Relaxed structures: Mg2Cd2Se2TeS

In Mg2Cd2Se2TeS, every Mg atom was replaced by Zn or Hg. Each began in the structure of Mg2Cd2Se2TeS, and the atoms and the lattice relaxed within its symmetry.

Mg2Cd2Se2TeS (P1), relaxed in AM05 (VASP):
8
Lattice="4.2934 -4.2942 0.0031 4.2979 4.2987 -0.0043 -4.2848 -0.0075 6.0756" pbc="T T T"
Mg 4.49 -3.338 0.133
Cd 4.358 1.164 0.058
Se 2.297 -3.245 1.521
S 2.235 1.113 1.516
Mg 2.142 3.158 2.898
Cd 2.342 -1.002 2.979
Te 0.063 -1.128 4.557
Se 0.172 3.272 4.551

Mg2Cd2Se2TeS (P1), relaxed in mBEEF (VASP):
8
Lattice="4.312 -4.3124 0.0133 4.3094 4.3099 -0.009 -4.2958 -0.0145 6.0882" pbc="T T T"
Cd 4.369 1.156 0.047
Mg 4.504 -3.344 0.141
Se 2.323 -3.286 1.53
S 2.212 1.133 1.521
Mg 2.154 3.167 2.905
Cd 2.357 -1.018 2.999
Te 0.061 -1.153 4.567
Se 0.194 3.292 4.561

Mg2Cd2Se2TeS (P1), relaxed in r2SCAN+D3(BJ) (our DFT code):
8
Lattice="4.28 -4.2805 0.0086 4.282 4.2825 -0.009 -4.2695 -0.0135 6.0408" pbc="T T T"
Mg 4.472 -3.328 0.134
Cd 4.341 1.164 0.063
Se 2.3 -3.252 1.516
S 2.211 1.117 1.506
Mg 2.134 3.146 2.88
Cd 2.341 -1.001 2.958
Te 0.057 -1.141 4.532
Se 0.182 3.262 4.522

Mg2Cd2Se2TeS (P1), relaxed in HSE06 (our DFT code):
8
Lattice="4.3074 -4.308 0.0076 4.3092 4.3098 -0.0083 -4.297 -0.0121 6.0829" pbc="T T T"
Mg 4.502 -3.345 0.132
Cd 4.369 1.17 0.061
Se 2.312 -3.27 1.526
S 2.227 1.122 1.517
Mg 2.15 3.163 2.903
Cd 2.354 -1.009 2.98
Te 0.06 -1.143 4.563
Se 0.179 3.282 4.554

Mg2Cd2Se2TeS (P1), relaxed in HISS (our DFT code):
8
Lattice="4.2888 -4.2895 0.006 4.2915 4.2922 -0.0073 -4.2793 -0.0107 6.0588" pbc="T T T"
Mg 4.484 -3.333 0.131
Cd 4.351 1.165 0.062
Se 2.299 -3.25 1.519
S 2.223 1.115 1.511
Mg 2.139 3.152 2.892
Cd 2.343 -1.003 2.966
Te 0.063 -1.133 4.545
Se 0.173 3.265 4.537

Mg2Cd2Se2TeS (P1), relaxed in LDA (SIESTA):
8
Lattice="4.224 -4.2251 -0.0082 4.2361 4.2373 -0.0007 -4.2248 -0.0008 5.996" pbc="T T T"
Mg 4.415 -3.286 0.107
Cd 4.286 1.15 0.07
Se 2.253 -3.182 1.492
S 2.212 1.094 1.495
Cd 2.306 -0.977 2.918
Mg 2.11 3.118 2.877
Te 0.07 -1.091 4.492
Se 0.154 3.216 4.494

Zn2Cd2Se2TeS (P1), relaxed in r2SCAN (our DFT code):
8
Lattice="4.2262 -4.2259 0.0266 4.217 4.2167 -0.0223 -4.207 -0.0301 5.8626" pbc="T T T"
Zn 4.41 -3.255 0.124
Cd 4.276 1.154 0.073
Se 2.339 -3.305 1.486
S 2.097 1.154 1.459
Zn 2.124 3.083 2.81
Cd 2.314 -1.002 2.861
Te 0.005 -1.203 4.405
Se 0.233 3.251 4.378

Zn2Cd2Se2TeS (P1), relaxed in AM05 (VASP):
8
Lattice="4.2071 -4.2068 0.0229 4.1992 4.1989 -0.0193 -4.1891 -0.026 5.8578" pbc="T T T"
Zn 4.395 -3.239 0.124
Cd 4.259 1.144 0.065
Se 2.326 -3.281 1.482
S 2.096 1.147 1.458
Zn 2.115 3.072 2.806
Cd 2.297 -0.996 2.865
Te 0.002 -1.194 4.4
Se 0.23 3.241 4.376

Zn2Cd2Se2TeS (P1), relaxed in HSE06 (our DFT code):
8
Lattice="4.235 -4.2354 0.0231 4.2283 4.2287 -0.0205 -4.2182 -0.0275 5.9002" pbc="T T T"
Zn 4.42 -3.262 0.123
Cd 4.287 1.155 0.067
Se 2.335 -3.3 1.492
S 2.115 1.149 1.469
Zn 2.129 3.095 2.828
Cd 2.316 -1.004 2.883
Te 0.009 -1.196 4.432
Se 0.226 3.256 4.408

Zn2Cd2Se2TeS (P1), relaxed in HISS (our DFT code):
8
Lattice="4.2095 -4.2103 0.0233 4.2029 4.2037 -0.0207 -4.1929 -0.0279 5.8627" pbc="T T T"
Zn 4.393 -3.243 0.121
Cd 4.26 1.149 0.069
Se 2.322 -3.282 1.483
S 2.099 1.144 1.459
Zn 2.116 3.076 2.811
Cd 2.304 -0.998 2.862
Te 0.01 -1.19 4.404
Se 0.225 3.237 4.379

Hg2Cd2Se2TeS (P1), relaxed in PBEsol (our DFT code):
8
Lattice="4.3371 -4.3377 -0.0093 4.3414 4.342 -0.0068 -4.3388 -0.0004 6.1524" pbc="T T T"
Hg 4.493 -3.318 0.045
Cd 4.372 1.196 0.112
Se 2.268 -3.266 1.533
S 2.275 1.074 1.528
Cd 2.386 -1.031 2.941
Hg 2.217 3.167 3.018
Te 0.146 -1.048 4.607
Se 0.094 3.239 4.607

Hg2Cd2Se2TeS (P1), relaxed in AM05 (VASP):
8
Lattice="4.3619 -4.3627 -0.0094 4.3651 4.366 -0.0069 -4.3631 0.0001 6.1851" pbc="T T T"
Hg 4.518 -3.336 0.041
Cd 4.397 1.195 0.109
Se 2.282 -3.282 1.54
S 2.288 1.081 1.537
Cd 2.395 -1.036 2.961
Hg 2.232 3.192 3.036
Te 0.144 -1.059 4.631
Se 0.095 3.256 4.631

Hg2Cd2Se2TeS (P1), relaxed in mBEEF (VASP):
8
Lattice="4.3836 -4.3844 -0.0116 4.3928 4.3935 -0.0062 -4.3887 -0.0007 6.2205" pbc="T T T"
Hg 4.506 -3.31 0.003
Cd 4.417 1.226 0.119
Se 2.297 -3.326 1.548
S 2.287 1.082 1.546
Cd 2.415 -1.069 2.972
Hg 2.277 3.188 3.086
Te 0.143 -1.053 4.657
Se 0.11 3.292 4.657

Hg2Cd2Se2TeS (P1), relaxed in r2SCAN+D3(BJ) (our DFT code):
8
Lattice="4.3519 -4.3541 -0.0125 4.3571 4.3592 -0.0042 -4.3544 0.0033 6.1676" pbc="T T T"
Hg 4.494 -3.317 0.033
Cd 4.386 1.213 0.119
Se 2.271 -3.286 1.538
S 2.278 1.074 1.529
Cd 2.403 -1.042 2.937
Hg 2.232 3.163 3.039
Te 0.155 -1.036 4.616
Se 0.094 3.26 4.62

Hg2Cd2Se2TeS (P1), relaxed in HSE06 (our DFT code):
8
Lattice="4.3788 -4.3809 -0.0072 4.3826 4.3847 -0.0063 -4.3783 -0.0012 6.2013" pbc="T T T"
Hg 4.533 -3.352 0.041
Cd 4.417 1.202 0.11
Se 2.295 -3.298 1.546
S 2.295 1.089 1.542
Cd 2.408 -1.04 2.971
Hg 2.24 3.206 3.044
Te 0.142 -1.069 4.645
Se 0.101 3.272 4.645

Hg2Cd2Se2TeS (P1), relaxed in HISS (our DFT code):
8
Lattice="4.3504 -4.3531 -0.0059 4.3542 4.357 -0.0059 -4.3487 -0.0019 6.1596" pbc="T T T"
Hg 4.507 -3.333 0.046
Cd 4.389 1.195 0.108
Se 2.282 -3.278 1.537
S 2.28 1.083 1.533
Cd 2.393 -1.032 2.954
Hg 2.224 3.187 3.019
Te 0.137 -1.066 4.615
Se 0.103 3.253 4.614

Hg2Cd2Se2TeS (P1), relaxed in LDA (SIESTA):
8
Lattice="4.2424 -4.2488 -0.0095 4.2708 4.2772 -0.0072 -4.2566 -0.0126 6.0809" pbc="T T T"
Hg 4.382 -3.223 0.052
Cd 4.273 1.228 0.116
Se 2.205 -3.239 1.521
S 2.216 1.048 1.505
Cd 2.357 -1.027 2.883
Hg 2.198 3.069 2.989
Se 0.112 3.211 4.55
Te 0.159 -1.003 4.556
